Relaxed structures: Co3Ni2Cu3

The amount of Mn in Co3Ni2Cu3 was varied, by putting it in place of one Co atom (next to 9 Co and 3 Cu) in cells of 32 and 16 atoms. In each cell the atoms and the lattice relaxed.

Co3Ni2Cu3 (R3m), spin-polarized, relaxed in PBEsol:
{"group": "R3m", "cell": {"a": 2.463, "c": 48.89}, "sites": [["Co", "3a", 0, 0, 0.6251], ["Co", "3a", 0, 0, 0.7499], ["Co", "3a", 0, 0, 0.9981], ["Cu", "3a", 0, 0, 0.1255], ["Cu", "3a", 0, 0, 0.3743], ["Cu", "3a", 0, 0, 0.8756], ["Ni", "3a", 0, 0, 0.251], ["Ni", "3a", 0, 0, 0.5006]]}

Mn substituting for Co (next to 9 Co and 3 Cu) in Co3Ni2Cu3 (R3m), 8.33% Mn, spin-polarized, relaxed in PBEsol:
{"group": "R3m", "cell": {"a": 4.93, "c": 48.99}, "sites": [["Co", "3a", 0, 0, 0.6258], ["Co", "3a", 0, 0, 0.7503], ["Co", "9b", 0.0006, 0.5003, 0.9983], ["Co", "9b", 0.1667, 0.3335, 0.0833], ["Co", "9b", 0.1686, 0.3372, 0.9576], ["Cu", "3a", 0, 0, 0.1256], ["Cu", "3a", 0, 0, 0.3743], ["Cu", "3a", 0, 0, 0.8755], ["Cu", "9b", 0.0002, 0.5001, 0.1256], ["Cu", "9b", 0.0013, 0.5007, 0.3746], ["Cu", "9b", 0.1668, 0.3335, 0.2088], ["Mn", "3a", 0, 0, 0.9986], ["Ni", "3a", 0, 0, 0.2506], ["Ni", "3a", 0, 0, 0.5006], ["Ni", "9b", 0.0001, 0.5, 0.5006], ["Ni", "9b", 0.0003, 0.5002, 0.2509]]}

Mn substituting for Co (next to 9 Co and 3 Cu) in Co3Ni2Cu3 (R3m), 8.33% Mn, spin-polarized, relaxed in r2SCAN (doubtful):
{"group": "R3m", "cell": {"a": 4.961, "c": 49.794}, "sites": [["Co", "3a", 0, 0, 0.2491], ["Co", "3a", 0, 0, 0.3748], ["Co", "9b", 0.0004, 0.5002, 0.2494], ["Co", "9b", 0.0039, 0.5019, 0.3771], ["Co", "9b", 0.1667, 0.3334, 0.3347], ["Cu", "3a", 0, 0, 0.1247], ["Cu", "3a", 0, 0, 0.6256], ["Cu", "3a", 0, 0, 0.8738], ["Cu", "9b", 0.0002, 0.5001, 0.1249], ["Cu", "9b", 0.1667, 0.3335, 0.207], ["Cu", "9b", 0.1675, 0.335, 0.9583], ["Mn", "3a", 0, 0, 0.0013], ["Ni", "3a", 0, 0, 0.4992], ["Ni", "3a", 0, 0, 0.7501], ["Ni", "9b", 0.0001, 0.5001, 0.4992], ["Ni", "9b", 0.1671, 0.3342, 0.0832]]}

Mn substituting for Co (next to 9 Co and 3 Cu) in Co3Ni2Cu3 (R3m), 16.7% Mn, spin-polarized, relaxed in PBEsol:
16
Lattice="-1.2293 -2.1292 0 1.2293 -2.1292 0 0 1.4194 32.6138" pbc="T T T"
Mn 0 0 0.139
Co 0 -2.839 2.012
Ni 0 -1.419 4.031
Cu 0 0 6.08
Ni 0 -2.839 8.119
Cu 0 -1.419 10.16
Co 0 0 12.231
Cu 0 -2.839 14.301
Co 0 -1.419 16.395
Co 0 0 18.339
Ni 0 -2.839 20.335
Cu 0 -1.419 22.394
Ni 0 0 24.432
Cu 0 -2.839 26.474
Co 0 -1.419 28.544
Cu 0 0 30.618

Mn substituting for Co (next to 9 Co and 3 Cu) in Co3Ni2Cu3 (R3m), 16.7% Mn, spin-polarized, relaxed in r2SCAN (doubtful):
16
Lattice="-1.244 -2.1548 0 1.244 -2.1548 0 0 1.4365 33.153" pbc="T T T"
Mn 0 0 0.045
Co 0 -2.873 2.219
Ni 0 -1.436 4.206
Cu 0 0 6.276
Ni 0 -2.873 8.313
Cu 0 -1.437 10.361
Co 0 0 12.462
Cu 0 -2.873 14.569
Co 0 -1.437 16.685
Co 0 0 18.652
Ni 0 -2.873 20.654
Cu 0 -1.437 22.718
Ni 0 0 24.755
Cu 0 -2.873 26.804
Co 0 -1.437 28.904
Cu 0 0 31.024
